Relaxed structures from a DFT study of Ge on Ta's site in LiTaO3 (R3c)

They can include metastable forms and reference structures, such as a clean host or a free molecule. Learned potentials proposed many of the starting structures, and made any amorphous part.

A periodic cell (GeLi16O48Ta15, charge +2, atomic moments summing to 0.9 μB), relaxed in r2SCAN:
80
Lattice="5.1374 -8.8982 0 -5.1374 -8.8982 0 -5.1374 -2.9661 -9.201" pbc="T T T"
Li -2.579 -16.328 -9.139
Li -5.097 -11.875 -9.13
Li -2.602 -7.474 -9.13
Ta -5.16 -14.853 -8.521
Ta -7.707 -10.388 -8.491
Ta -5.151 -5.967 -8.495
Ta -2.475 -10.461 -8.448
O -1.622 -15.007 -7.467
O -4.541 -13.342 -7.458
O -6.724 -11.68 -7.476
O -4.161 -10.654 -7.488
O -1.906 -8.899 -7.511
O -7.072 -8.833 -7.505
O -4.127 -7.299 -7.51
O -4.398 -4.49 -7.465
O -4.212 -19.366 -7.441
O -4.148 -16.095 -7.413
O -6.738 -15.089 -7.426
O -1.437 -11.771 -7.448
Li -2.628 -13.363 -7
Li -5.123 -8.933 -6.953
Li -2.494 -4.522 -6.855
Li -0.009 -8.849 -6.828
Ge 0.261 -11.902 -6.653
Ta -2.532 -16.336 -6.17
Ta -5.132 -11.844 -6.19
Ta -2.62 -7.496 -6.185
Li -5.145 -14.877 -5.562
O -3.471 -3.212 -5.36
O -3.58 -17.589 -5.156
O -3.103 -14.695 -5.23
O -6.152 -13.211 -5.232
O -3.484 -12.093 -5.176
O -5.817 -10.356 -5.19
O -3.593 -8.803 -5.191
O -0.928 -7.735 -5.215
O -6.045 -7.613 -5.176
O -3.191 -5.968 -5.176
O -0.814 -10.31 -5.145
O -0.497 -11.694 -4.939
Li 2.483 -10.429 -4.612
Li -2.684 -10.402 -4.469
Li -5.009 -6.113 -4.398
Ta -5.182 -8.931 -3.886
Ta -2.511 -4.532 -3.88
Ta -2.812 -13.352 -3.763
Ta 0.018 -8.772 -3.785
O -1.564 -14.576 -2.978
O 0.9 -13.586 -2.986
O -2.017 -11.816 -2.89
O 0.985 -10.217 -2.934
O -4.544 -7.393 -2.879
O -1.971 -2.943 -2.947
O -1.631 -18.016 -2.829
O -4.329 -13.475 -2.767
O -4.16 -10.18 -2.833
O -1.615 -9.075 -2.822
O 0.723 -7.332 -2.82
O -1.602 -5.801 -2.823
Li -0.044 -11.875 -2.708
Li -2.624 -7.433 -2.284
Li -2.504 -16.289 -2.215
Li -0.092 -2.886 -2.219
Ta 0.004 -14.777 -1.588
Ta 2.506 -10.442 -1.59
Ta -2.55 -10.393 -1.535
Ta -0.022 -5.974 -1.481
Li -5.179 -8.924 -0.873
O -1.045 -16.141 -0.679
O -0.697 -13.314 -0.585
O 1.561 -11.764 -0.587
O -3.564 -11.71 -0.566
O -3.246 -8.847 -0.577
O -1.011 -7.303 -0.556
O -3.517 -6.124 -0.593
O -0.936 -1.77 -0.647
O -0.932 -10.559 -0.541
O 1.953 -8.927 -0.54
O 1.617 -6.187 -0.534
O -0.679 -4.451 -0.523

A periodic cell (GeLi16O48Ta15, charge +3), relaxed in HSE06:
80
Lattice="5.1374 -8.8982 0 -5.1374 -8.8982 0 -5.1374 -2.9661 -9.201" pbc="T T T"
Li -5.096 -11.905 -9.161
Li -2.58 -16.311 -9.146
Li -2.588 -7.413 -9.136
Ta -5.157 -14.843 -8.533
Ta -7.683 -10.374 -8.516
Ta -2.561 -10.414 -8.489
Ta -5.142 -5.903 -8.478
O -4.254 -19.294 -7.557
O -1.598 -14.997 -7.463
O -4.602 -13.323 -7.461
O -1.581 -11.778 -7.458
O -4.211 -10.651 -7.499
O -1.931 -8.928 -7.479
O -7.083 -8.821 -7.519
O -4.109 -7.222 -7.495
O -4.474 -4.365 -7.456
O -4.116 -16.045 -7.431
O -6.722 -15.11 -7.436
O -6.803 -11.667 -7.437
Li -5.131 -17.624 -6.955
Li -2.689 -13.389 -6.994
Li -7.656 -13.448 -6.933
Li -5.134 -8.901 -6.944
Ge 0.071 -11.727 -6.827
Ta -2.508 -16.328 -6.176
Ta -5.168 -11.838 -6.18
Ta -2.616 -7.487 -6.178
Li -5.147 -14.858 -5.635
O -0.911 -7.769 -5.252
O -3.569 -17.575 -5.173
O -3.09 -14.698 -5.235
O -6.252 -13.162 -5.236
O -3.538 -12.127 -5.171
O 1.207 -12.047 -5.188
O -0.585 -10.802 -5.183
O -5.822 -10.343 -5.192
O -3.579 -8.797 -5.194
O -6.032 -7.621 -5.188
O -3.164 -5.949 -5.165
O -0.04 -11.924 -4.508
Li -2.584 -10.457 -4.531
Li 2.504 -10.375 -4.529
Li -5.021 -6.1 -4.399
Ta -5.158 -8.94 -3.895
Ta -2.828 -13.383 -3.752
Ta 0.066 -8.741 -3.801
Ta -2.478 -4.608 -3.801
O -1.568 -14.577 -2.965
O 0.943 -13.64 -2.933
O -2.026 -11.837 -2.928
O 1.033 -10.156 -2.918
O -1.591 -9.154 -2.945
O -4.559 -7.414 -2.866
O -2.005 -2.964 -2.948
O -1.606 -18.036 -2.845
O -4.339 -13.498 -2.764
O -4.159 -10.182 -2.836
O 0.699 -7.337 -2.803
O -1.592 -5.848 -2.779
Li -0.008 -11.869 -2.43
Li -2.484 -16.315 -2.267
Li -2.632 -7.507 -2.298
Li -0.092 -2.886 -2.229
Ta 0 -14.807 -1.568
Ta -2.546 -10.402 -1.579
Ta 2.524 -10.417 -1.584
Ta -0.015 -5.942 -1.451
Li -5.146 -8.912 -0.956
O -1.055 -16.148 -0.654
O -0.674 -13.315 -0.587
O 1.558 -11.733 -0.597
O -0.917 -10.587 -0.599
O 1.944 -8.908 -0.561
O -3.175 -8.82 -0.648
O -3.514 -6.126 -0.604
O -0.925 -1.755 -0.649
O -3.551 -11.658 -0.547
O -0.975 -7.288 -0.528
O 1.627 -6.15 -0.527
O -0.643 -4.426 -0.504

A periodic cell (GeLi16O48Ta15, charge +2, net moment 1 μB), relaxed in HSE06:
80
Lattice="5.1374 -8.8982 0 -5.1374 -8.8982 0 -5.1374 -2.9661 -9.201" pbc="T T T"
Li -2.562 -16.302 -9.17
Li -5.113 -11.95 -9.162
Li -2.591 -7.375 -9.131
Ta -5.161 -14.854 -8.481
Ta -7.687 -10.385 -8.476
Ta -2.647 -10.344 -8.512
Ta -5.144 -5.845 -8.467
O -4.258 -19.376 -7.557
O -4.612 -4.225 -7.555
O -4.114 -16.081 -7.473
O -6.794 -15.054 -7.517
O -1.633 -14.996 -7.515
O -4.587 -13.277 -7.525
O -1.723 -11.737 -7.465
O -4.251 -10.605 -7.515
O -1.983 -8.861 -7.527
O -7.07 -8.84 -7.514
O -4.137 -7.149 -7.482
O -6.804 -11.694 -7.407
Li -2.723 -13.398 -7.003
Li -2.628 -4.495 -6.986
Li -5.157 -17.671 -6.864
Li -5.128 -8.876 -6.869
Ge -0.187 -11.538 -6.662
Ta -2.5 -16.309 -6.192
Ta -5.164 -11.874 -6.164
Ta -2.593 -7.418 -6.172
O -0.596 -10.303 -5.37
O -3.538 -17.547 -5.192
O -3.041 -14.685 -5.23
O -6.175 -13.166 -5.151
O 0.183 -12.698 -5.157
O -3.488 -12.125 -5.207
O -5.775 -10.342 -5.205
O -3.575 -8.735 -5.211
O -6.027 -7.625 -5.211
O -0.925 -7.628 -5.25
O -3.166 -5.884 -5.17
O -3.745 -3.329 -5.043
Li -5.103 -14.936 -4.684
Li -2.497 -10.415 -4.675
Li -2.51 -19.119 -4.463
Li -5.029 -6.065 -4.412
Ta -5.121 -8.934 -3.873
Ta -0.015 -8.934 -3.946
Ta -2.763 -13.36 -3.764
Ta -2.477 -4.595 -3.742
O -1.543 -14.594 -2.96
O -1.928 -11.841 -2.966
O 1.018 -10.236 -2.973
O -1.639 -9.161 -2.97
O -1.643 -18.039 -2.929
O -4.324 -13.546 -2.856
O -4.145 -10.224 -2.88
O -4.535 -7.396 -2.886
O 0.598 -7.385 -2.926
O -1.966 -2.957 -2.93
O 0.976 -13.622 -2.849
O -1.592 -5.91 -2.796
Li -2.574 -16.35 -2.371
Li 0.003 -11.902 -2.304
Li -2.631 -7.537 -2.274
Li -0.074 -2.915 -2.194
Ta -2.537 -10.398 -1.605
Ta 2.512 -10.395 -1.588
Ta -0.008 -14.843 -1.537
Ta -0.039 -6.005 -1.496
O -0.947 -1.733 -0.676
O -1.03 -16.171 -0.61
O -0.654 -13.321 -0.587
O -3.572 -11.654 -0.587
O 1.548 -11.7 -0.607
O -0.919 -10.616 -0.635
O 1.914 -8.866 -0.621
O -3.147 -8.841 -0.647
O -3.509 -6.162 -0.582
O 1.656 -6.134 -0.624
O -0.609 -4.446 -0.567
O -0.966 -7.311 -0.506
Li -5.113 -8.937 -0.405

A periodic cell (GeLi16O48Ta15, charge +1, net moment 2 μB), relaxed in HSE06:
80
Lattice="5.1374 -8.8982 0 -5.1374 -8.8982 0 -5.1374 -2.9661 -9.201" pbc="T T T"
Li -2.568 -16.306 -9.174
Li -5.139 -11.872 -9.181
Li -2.554 -7.42 -9.173
Ta -5.139 -14.83 -8.474
Ta -7.733 -10.386 -8.473
Ta -2.554 -10.403 -8.472
Ta -5.125 -5.909 -8.472
O -4.233 -19.523 -7.496
O -4.116 -16.115 -7.495
O -6.761 -15.066 -7.499
O -1.616 -15.033 -7.513
O -4.527 -13.298 -7.503
O -6.719 -11.679 -7.508
O -1.521 -11.702 -7.505
O -4.195 -10.605 -7.506
O -7.084 -8.852 -7.511
O -1.931 -8.871 -7.519
O -4.125 -7.233 -7.505
O -4.512 -4.369 -7.502
Li -5.117 -17.767 -6.922
Li -2.593 -13.348 -6.922
Li -5.137 -8.899 -6.861
Li -2.561 -4.482 -6.91
Ge 0 -11.869 -6.431
Ta -2.538 -16.323 -6.188
Ta -5.147 -11.84 -6.188
Ta -2.586 -7.442 -6.186
O -3.569 -17.598 -5.201
O -3.1 -14.729 -5.241
O -6.233 -13.121 -5.235
O -0.882 -13.054 -5.235
O -3.53 -12.088 -5.194
O -0.6 -10.501 -5.237
O -5.776 -10.322 -5.219
O -3.574 -8.742 -5.214
O -0.926 -7.738 -5.237
O -6.051 -7.623 -5.213
O -3.172 -5.904 -5.204
O -3.659 -3.137 -5.237
Li -2.573 -10.405 -4.578
Li 2.551 -10.37 -4.582
Li -5.11 -5.923 -4.59
Li 0.005 -5.937 -4.594
Ta -2.602 -13.33 -3.854
Ta -5.14 -8.898 -3.866
Ta 0.036 -8.871 -3.848
Ta -2.563 -4.494 -3.848
O -1.636 -18.01 -2.907
O -1.554 -14.63 -2.927
O -4.21 -13.564 -2.907
O 0.936 -13.558 -2.907
O -1.934 -11.817 -2.909
O -4.132 -10.203 -2.901
O 1.004 -10.21 -2.906
O -1.617 -9.13 -2.932
O -4.502 -7.367 -2.911
O 0.64 -7.364 -2.907
O -1.556 -5.769 -2.905
O -1.957 -2.925 -2.939
Li -2.551 -16.307 -2.276
Li 0.002 -11.869 -2.256
Li -2.569 -7.436 -2.283
Li -0.014 -2.955 -2.286
Ta -0.005 -14.83 -1.578
Ta -2.56 -10.382 -1.578
Ta 2.569 -10.395 -1.578
Ta 0.003 -5.931 -1.525
O -1.014 -16.137 -0.622
O -0.622 -13.3 -0.612
O -3.563 -11.679 -0.594
O 1.567 -11.69 -0.608
O -0.931 -10.595 -0.606
O 1.95 -8.865 -0.6
O -3.184 -8.841 -0.624
O -1.008 -7.237 -0.598
O 1.641 -6.156 -0.6
O -3.514 -6.145 -0.592
O -0.622 -4.402 -0.6
O -0.926 -1.713 -0.623
Li -5.14 -8.899 -0.026

A periodic cell (GeLi16O48Ta15, net moment 1 μB), relaxed in HSE06:
80
Lattice="5.1374 -8.8982 0 -5.1374 -8.8982 0 -5.1374 -2.9661 -9.201" pbc="T T T"
Li -5.124 -11.878 -9.181
Li -2.595 -7.44 -9.172
Li 0.006 -11.883 -9.149
Ta -5.16 -14.843 -8.479
Ta -7.719 -10.389 -8.475
Ta -2.534 -10.406 -8.453
Ta -5.118 -5.884 -8.464
O -4.203 -19.5 -7.486
O -4.132 -16.115 -7.493
O -6.784 -15.033 -7.513
O -1.63 -15.021 -7.528
O -4.525 -13.294 -7.531
O -6.704 -11.671 -7.502
O -4.182 -10.612 -7.503
O -7.071 -8.84 -7.53
O -1.944 -8.839 -7.535
O -4.131 -7.22 -7.509
O -4.552 -4.342 -7.499
O -1.502 -11.662 -7.418
Li -2.624 -13.34 -6.988
Li -5.12 -8.901 -6.882
Li -0.02 -8.917 -6.849
Li -2.628 -4.419 -6.847
Ge 0.083 -11.761 -6.295
Ta -2.538 -16.319 -6.2
Ta -5.141 -11.874 -6.181
Ta -2.577 -7.42 -6.18
O -3.078 -14.714 -5.252
O -0.551 -10.354 -5.253
O -3.573 -3.204 -5.25
O -3.543 -17.572 -5.195
O -6.152 -13.161 -5.213
O -0.838 -13.13 -5.199
O -3.481 -12.095 -5.223
O -5.755 -10.337 -5.219
O -3.564 -8.735 -5.216
O -6.044 -7.636 -5.231
O -0.93 -7.642 -5.238
O -3.199 -5.903 -5.209
Li -2.495 -10.412 -4.675
Li 2.542 -10.391 -4.579
Li -5.098 -5.988 -4.587
Li -0.034 -5.98 -4.539
Ta -5.14 -8.917 -3.873
Ta -0.017 -8.947 -3.928
Ta -2.626 -4.412 -3.922
Ta -2.645 -13.342 -3.834
O 0.586 -7.352 -2.951
O -1.638 -18.002 -2.916
O -1.583 -14.638 -2.912
O 0.905 -13.563 -2.908
O -4.23 -13.539 -2.904
O -1.918 -11.82 -2.936
O -4.144 -10.217 -2.899
O 1.007 -10.181 -2.895
O -1.649 -9.124 -2.943
O -4.516 -7.37 -2.921
O -1.595 -5.709 -2.904
O -1.967 -2.893 -2.947
Li 0.005 -11.859 -2.29
Li -2.574 -7.41 -2.315
Li 2.519 -7.424 -2.294
Li -0.05 -2.965 -2.232
Ta -0.008 -14.839 -1.579
Ta -2.562 -10.374 -1.592
Ta 2.563 -10.39 -1.581
Ta -0.034 -5.96 -1.568
O -1.002 -16.149 -0.604
O -0.639 -13.309 -0.607
O -3.561 -11.674 -0.601
O 1.561 -11.692 -0.616
O -0.931 -10.595 -0.625
O 1.966 -8.873 -0.577
O -3.188 -8.85 -0.619
O -1.023 -7.259 -0.607
O 1.614 -6.186 -0.611
O -3.519 -6.149 -0.596
O -0.607 -4.403 -0.608
O -0.923 -1.709 -0.633
Li -2.54 -4.438 0.001

A periodic cell (GeLi16O48Ta15, charge -1), relaxed in HSE06:
80
Lattice="5.1374 -8.8982 0 -5.1374 -8.8982 0 -5.1374 -2.9661 -9.201" pbc="T T T"
Li -5.138 -11.834 -9.19
Li -7.671 -7.427 -9.189
Li -2.588 -7.44 -9.191
Li 0 -11.86 -9.067
Ta -5.139 -14.833 -8.473
Ta -7.738 -10.396 -8.462
Ta -2.54 -10.404 -8.461
Ta -5.129 -5.895 -8.463
O -4.188 -19.566 -7.456
O -4.145 -16.144 -7.506
O -1.639 -15.057 -7.531
O -6.771 -15.027 -7.51
O -4.49 -13.309 -7.514
O -6.686 -11.688 -7.526
O -1.505 -11.642 -7.459
O -4.191 -10.603 -7.515
O -7.084 -8.857 -7.519
O -1.941 -8.84 -7.538
O -4.131 -7.23 -7.513
O -4.57 -4.385 -7.457
Li -2.479 -13.323 -6.854
Li -0.014 -8.98 -6.851
Li -5.137 -8.9 -6.899
Li -2.635 -4.401 -6.852
Ta -2.571 -16.315 -6.185
Ta -5.134 -11.871 -6.184
Ge 0.001 -11.863 -6.197
Ta -2.566 -7.416 -6.186
O -3.55 -17.618 -5.207
O -3.182 -14.78 -5.233
O -6.15 -13.164 -5.228
O -1.007 -13.111 -5.24
O -3.516 -12.06 -5.2
O -0.572 -10.37 -5.234
O -5.767 -10.333 -5.228
O -3.568 -8.727 -5.222
O -6.065 -7.626 -5.22
O -0.934 -7.648 -5.228
O -3.199 -5.907 -5.212
O -3.558 -3.215 -5.232
Li -0.011 -14.777 -4.63
Li -2.517 -10.391 -4.617
Li 2.532 -10.419 -4.627
Li 0.005 -5.933 -4.54
Ta -2.507 -13.326 -3.93
Ta -0.01 -8.961 -3.928
Ta -5.14 -8.901 -3.879
Ta -2.614 -4.407 -3.926
O -1.631 -18 -2.911
O -1.539 -14.654 -2.935
O -4.161 -13.582 -2.932
O 0.938 -13.565 -2.897
O -1.938 -11.818 -2.898
O -4.14 -10.207 -2.909
O 1.01 -10.205 -2.895
O -1.646 -9.132 -2.935
O -4.496 -7.378 -2.914
O 0.598 -7.399 -2.933
O -1.568 -5.719 -2.931
O -1.941 -2.902 -2.938
Li 0.002 -11.867 -2.283
Li -2.538 -7.392 -2.278
Li 2.533 -7.401 -2.277
Li 0.01 -3.003 -2.282
Ta -0.004 -14.839 -1.582
Ta -2.57 -10.375 -1.582
Ta 2.578 -10.388 -1.583
Ta 0.001 -5.93 -1.615
O -0.999 -16.145 -0.613
O -0.629 -13.304 -0.619
O -3.564 -11.669 -0.59
O 1.572 -11.693 -0.614
O -0.931 -10.589 -0.612
O -3.202 -8.853 -0.612
O 1.96 -8.871 -0.592
O -1.029 -7.221 -0.625
O -3.523 -6.152 -0.587
O 1.633 -6.184 -0.623
O -0.597 -4.396 -0.623
O -0.928 -1.695 -0.609

A periodic cell (GeLi16O48Ta15, charge -3), relaxed in HSE06:
80
Lattice="5.1374 -8.8982 0 -5.1374 -8.8982 0 -5.1374 -2.9661 -9.201" pbc="T T T"
Li -2.586 -7.463 -9.197
Li -7.651 -7.423 -9.197
Li 0.002 -11.854 -8.921
Ta -5.135 -14.841 -8.469
Ta -7.7 -10.368 -8.478
Ta -2.587 -10.403 -8.475
Ta -5.114 -5.949 -8.478
O -4.193 -19.345 -7.671
O -1.702 -11.769 -7.661
O -4.368 -4.508 -7.645
O -4.142 -16.157 -7.51
O -1.635 -15.069 -7.507
O -6.77 -15.039 -7.511
O -4.486 -13.318 -7.517
O -6.687 -11.696 -7.504
O -4.237 -10.587 -7.524
O -1.94 -8.854 -7.512
O -7.04 -8.843 -7.522
O -4.126 -7.29 -7.518
Li -5.136 -8.905 -6.904
Li -2.452 -13.345 -6.828
Li -0.041 -9.012 -6.831
Li -2.621 -4.368 -6.819
Ta -2.588 -16.311 -6.176
Ta -5.13 -11.901 -6.175
Ta -2.548 -7.416 -6.172
Ge 0.012 -11.885 -6.092
O -3.559 -17.649 -5.214
O -3.266 -14.843 -5.201
O -1.105 -13.397 -5.168
O -6.065 -13.219 -5.206
O -3.49 -12.07 -5.211
O -5.747 -10.352 -5.205
O -0.767 -10.157 -5.151
O -3.57 -8.72 -5.201
O -6.081 -7.649 -5.2
O -0.937 -7.558 -5.196
O -3.214 -5.902 -5.213
O -3.262 -3.178 -5.17
Li -7.692 -10.392 -4.593
Li -2.574 -10.386 -4.592
Li -5.137 -5.95 -4.593
Li 0 -5.935 -4.482
Ta -2.503 -13.354 -3.899
Ta -0.027 -8.961 -3.903
Ta -5.136 -8.909 -3.886
Ta -2.602 -4.409 -3.896
O -1.628 -18.023 -2.915
O -4.217 -13.578 -2.946
O 0.909 -13.552 -2.922
O -1.907 -11.817 -2.92
O -4.127 -10.212 -2.916
O 1.008 -10.246 -2.917
O -4.505 -7.379 -2.922
O 0.64 -7.367 -2.934
O -1.539 -5.77 -2.947
O -1.586 -14.681 -2.842
O -1.63 -9.087 -2.832
O -1.906 -2.944 -2.846
Li 0.003 -11.87 -2.279
Li 0.022 -3.031 -2.251
Li -2.519 -7.374 -2.239
Li 2.513 -7.411 -2.243
Ta 0.001 -14.853 -1.569
Ta -2.571 -10.379 -1.576
Ta 2.581 -10.393 -1.571
Ta 0.008 -5.939 -1.64
O -3.562 -11.744 -0.672
O 1.897 -8.843 -0.683
O -1.009 -7.249 -0.661
O 1.646 -6.154 -0.656
O -3.457 -6.123 -0.682
O -0.624 -4.417 -0.65
O -0.988 -16.144 -0.607
O -0.618 -13.312 -0.602
O 1.566 -11.695 -0.599
O -0.932 -10.612 -0.598
O -3.196 -8.879 -0.604
O -0.941 -1.701 -0.601
Li -0.016 -8.87 -0.011

A periodic cell (GeLi16O48Ta15, charge +1), relaxed in HSE06:
80
Lattice="5.1374 -8.8982 0 -5.1374 -8.8982 0 -5.1374 -2.9661 -9.201" pbc="T T T"
Li -2.658 -16.333 -9.154
Li -5.095 -11.902 -9.151
Li -2.557 -7.437 -9.153
Ta -5.219 -6.116 -8.575
Ta -5.159 -14.824 -8.462
Ta -7.689 -10.402 -8.458
Ta -2.531 -10.365 -8.46
O -1.689 -15.101 -7.553
O -1.932 -8.786 -7.561
O -4.187 -19.496 -7.452
O -4.153 -16.127 -7.485
O -6.785 -15.017 -7.5
O -4.483 -13.291 -7.529
O -6.672 -11.687 -7.488
O -1.424 -11.536 -7.488
O -4.169 -10.603 -7.494
O -7.095 -8.873 -7.498
O -4.155 -7.282 -7.507
O -4.689 -4.559 -7.236
Li -2.408 -13.281 -6.951
Li -5.167 -17.718 -6.892
Li -5.138 -8.935 -6.831
Li -2.565 -4.432 -6.761
Ta -2.571 -16.308 -6.164
Ta -5.091 -11.88 -6.187
Ge 0.144 -11.584 -6.193
Ta -2.585 -7.42 -6.179
O -0.408 -13.341 -6.039
O -3.586 -17.605 -5.195
O -3.116 -14.737 -5.186
O -6.11 -13.157 -5.204
O -3.389 -12.127 -5.239
O -5.704 -10.35 -5.209
O -3.564 -8.722 -5.2
O -6.068 -7.651 -5.222
O -0.941 -7.673 -5.223
O -3.149 -5.873 -5.216
O -3.47 -3.105 -5.233
O -0.631 -10.391 -5.147
Li -7.673 -10.366 -4.587
Li -2.545 -10.412 -4.598
Li -5.072 -5.971 -4.636
Li -0.122 -5.989 -4.628
Ta -5.141 -8.9 -3.866
Ta -0.019 -8.942 -3.89
Ta -2.606 -4.375 -3.912
Ta -2.763 -13.342 -3.766
O -1.545 -14.581 -2.993
O -1.627 -18.01 -2.9
O 0.914 -13.531 -2.94
O -1.96 -11.832 -2.917
O -4.135 -10.204 -2.884
O 1.003 -10.172 -2.863
O -1.646 -9.114 -2.889
O -4.51 -7.345 -2.939
O 0.613 -7.341 -2.939
O -1.58 -5.721 -2.917
O -1.94 -2.888 -2.909
O -4.301 -13.478 -2.822
Li -2.612 -7.386 -2.352
Li -2.541 -16.31 -2.265
Li -0.023 -11.849 -2.256
Li -0.079 -2.872 -2.293
Ta 0.007 -14.807 -1.599
Ta -2.582 -10.365 -1.554
Ta 2.557 -10.383 -1.552
Ta -0.05 -6.05 -1.597
O -1.044 -16.101 -0.679
O -0.619 -13.287 -0.621
O 1.553 -11.69 -0.606
O -0.945 -10.596 -0.607
O -3.241 -8.881 -0.556
O 1.974 -8.851 -0.573
O -1.032 -7.311 -0.603
O -3.521 -6.176 -0.601
O 1.586 -6.144 -0.634
O -0.713 -4.477 -0.59
O -0.93 -1.718 -0.58
O -3.603 -11.659 -0.53
Li 5.062 -8.855 0.001

A periodic cell (GeLi16O48Ta15, charge +3), relaxed in DD-RSH-CAM:
80
Lattice="5.1374 -8.8982 0 -5.1374 -8.8982 0 -5.1374 -2.9661 -9.201" pbc="T T T"
Li -2.58 -16.308 -9.153
Li -5.097 -11.906 -9.169
Li -2.586 -7.413 -9.14
Ta -5.155 -14.843 -8.53
Ta -7.687 -10.37 -8.514
Ta -2.56 -10.414 -8.489
Ta -5.141 -5.901 -8.476
O -4.245 -19.308 -7.549
O -1.587 -15.007 -7.461
O -4.616 -13.328 -7.453
O -1.571 -11.762 -7.463
O -4.197 -10.667 -7.497
O -1.948 -8.93 -7.479
O -7.103 -8.819 -7.515
O -4.099 -7.203 -7.493
O -4.487 -4.359 -7.462
O -4.112 -16.029 -7.424
O -6.707 -15.12 -7.43
O -6.793 -11.649 -7.44
Li -5.128 -17.621 -6.968
Li -2.691 -13.39 -7.008
Li -5.134 -8.899 -6.955
Li -7.652 -13.45 -6.949
Ge 0.07 -11.727 -6.819
Ta -2.507 -16.318 -6.179
Ta -5.172 -11.838 -6.185
Ta -2.613 -7.489 -6.183
Li -5.151 -14.859 -5.647
O -0.917 -7.787 -5.25
O -3.574 -17.554 -5.168
O -3.074 -14.696 -5.228
O -6.266 -13.146 -5.236
O -3.557 -12.141 -5.163
O 1.182 -12.067 -5.194
O -0.572 -10.822 -5.189
O -5.803 -10.347 -5.188
O -3.584 -8.777 -5.192
O -6.046 -7.637 -5.183
O -3.143 -5.957 -5.158
O -0.032 -11.914 -4.5
Li -2.588 -10.462 -4.537
Li 2.505 -10.369 -4.532
Li -5.009 -6.12 -4.396
Ta -5.156 -8.941 -3.9
Ta 0.07 -8.735 -3.796
Ta -2.482 -4.613 -3.797
Ta -2.828 -13.384 -3.749
O -1.57 -14.559 -2.954
O 0.947 -13.656 -2.936
O -2.043 -11.835 -2.931
O 1.042 -10.141 -2.923
O -1.576 -9.167 -2.942
O -4.579 -7.415 -2.866
O -2.027 -2.97 -2.946
O -1.593 -18.051 -2.841
O -4.331 -13.508 -2.757
O -4.152 -10.164 -2.832
O 0.682 -7.337 -2.793
O -1.587 -5.833 -2.772
Li -0.008 -11.869 -2.453
Li -2.48 -16.322 -2.271
Li -2.638 -7.508 -2.304
Li -0.093 -2.881 -2.236
Ta -0.002 -14.808 -1.571
Ta -2.547 -10.398 -1.58
Ta 2.525 -10.419 -1.587
Ta -0.017 -5.94 -1.44
Li -5.145 -8.912 -0.959
O -1.062 -16.134 -0.659
O -3.157 -8.82 -0.653
O -0.935 -1.77 -0.656
O -0.654 -13.319 -0.579
O 1.552 -11.714 -0.59
O -0.93 -10.602 -0.593
O 1.957 -8.91 -0.562
O -3.527 -6.137 -0.603
O -3.556 -11.642 -0.548
O -0.984 -7.269 -0.521
O 1.618 -6.163 -0.523
O -0.627 -4.427 -0.497

A periodic cell (GeLi16O48Ta15, charge +2, net moment 1 μB), relaxed in DD-RSH-CAM:
80
Lattice="5.1374 -8.8982 0 -5.1374 -8.8982 0 -5.1374 -2.9661 -9.201" pbc="T T T"
Li -2.563 -16.3 -9.175
Li -5.111 -11.953 -9.17
Li -2.591 -7.372 -9.134
Ta -5.162 -14.853 -8.479
Ta -7.689 -10.383 -8.474
Ta -2.647 -10.345 -8.512
Ta -5.143 -5.838 -8.469
O -4.246 -19.39 -7.555
O -4.63 -4.223 -7.56
O -4.109 -16.065 -7.47
O -6.782 -15.067 -7.514
O -1.623 -15.006 -7.513
O -4.601 -13.281 -7.519
O -1.715 -11.716 -7.455
O -4.239 -10.623 -7.509
O -2.006 -8.86 -7.525
O -7.089 -8.838 -7.511
O -4.13 -7.124 -7.478
O -6.792 -11.679 -7.408
Li -7.758 -13.39 -7.01
Li -2.725 -13.393 -7.016
Li -5.155 -17.673 -6.863
Li -5.131 -8.877 -6.874
Ge -0.179 -11.537 -6.666
Ta -2.501 -16.306 -6.191
Ta -5.167 -11.877 -6.162
Ta -2.592 -7.415 -6.175
O -0.575 -10.309 -5.376
O -3.544 -17.523 -5.186
O -3.024 -14.686 -5.224
O 0.207 -12.684 -5.179
O -3.501 -12.143 -5.199
O -5.757 -10.346 -5.2
O -3.583 -8.716 -5.208
O -6.038 -7.64 -5.211
O -0.936 -7.644 -5.246
O -3.146 -5.889 -5.159
O -6.185 -13.151 -5.143
O -3.736 -3.339 -5.046
Li -5.113 -14.949 -4.695
Li -2.492 -10.418 -4.689
Li -2.5 -19.095 -4.46
Li -5.019 -6.082 -4.409
Ta -5.122 -8.936 -3.876
Ta -0.012 -8.933 -3.948
Ta -2.771 -13.368 -3.758
Ta -2.477 -4.596 -3.738
O -1.547 -14.579 -2.951
O -1.953 -11.848 -2.963
O 1.027 -10.218 -2.972
O -1.628 -9.181 -2.971
O -1.634 -18.055 -2.931
O 0.98 -13.637 -2.856
O -4.141 -10.204 -2.873
O -4.555 -7.396 -2.888
O 0.577 -7.388 -2.924
O -1.985 -2.967 -2.92
O -4.317 -13.561 -2.849
O -1.586 -5.893 -2.786
Li -2.579 -16.361 -2.377
Li -0.001 -11.903 -2.314
Li -2.634 -7.539 -2.286
Li -0.078 -2.911 -2.194
Ta -2.539 -10.398 -1.603
Ta 2.513 -10.395 -1.591
Ta -0.012 -14.843 -1.537
Ta -0.038 -6 -1.49
O -3.13 -8.839 -0.651
O -0.957 -1.745 -0.678
O -1.035 -16.157 -0.608
O -0.634 -13.323 -0.583
O 1.539 -11.683 -0.605
O -3.58 -11.637 -0.586
O -0.931 -10.63 -0.632
O 1.931 -8.872 -0.617
O -3.521 -6.175 -0.584
O 1.64 -6.154 -0.616
O -0.596 -4.445 -0.562
O -0.974 -7.294 -0.502
Li -5.112 -8.938 -0.422
